Relaxed structures from a DFT study of β-Ga2O3 (C2/m) with Br on 5.56% of the O sites (3.2×10²¹ cm⁻³); periodic array of neutral dopants, site beside 3 Ga (1 of them tetrahedral), at the undoped r2SCAN lattice

They can include metastable forms, forms that only their symmetry keeps from distorting, and reference structures, such as a clean host or a free molecule. Many lattices were held, and may come from another functional.

A doped cell (1 Br, 12 Ga and 17 O atoms), relaxed in r2SCAN on the undoped crystal's lattice:
30
Lattice="-1.3886 0 5.6408 6.1282 4.5596 0.0024 -6.1282 4.5596 -0.0024" pbc="T T T"
O 2.098 3.04 0.184
O -4.123 4.556 0.4
O 2.005 6.083 0.403
Ga 0.394 3.04 0.878
Ga -2.157 7.599 1.038
Ga -2.245 1.506 1.063
Ga -2.245 4.573 1.063
O -0.365 1.469 1.359
O -0.365 4.61 1.359
O -0.282 7.599 1.382
Ga -5.454 4.56 1.718
Ga 0.674 6.079 1.721
O -2.627 3.04 2.175
O 3.642 4.566 2.206
O -2.486 6.073 2.203
Br 1.5 3.04 3.06
O -4.936 4.518 3.471
O 1.192 6.121 3.473
Ga -2.151 3.04 3.916
Ga 4.055 4.575 3.999
Ga -2.073 6.064 3.996
O -1.075 1.554 4.293
O -1.075 4.526 4.293
O -1.096 7.599 4.296
Ga 0.796 7.599 4.635
Ga 0.809 4.696 4.687
Ga -5.319 5.943 4.684
O -3.425 3.04 5.312
O 2.707 4.588 5.298
O -3.421 6.052 5.295
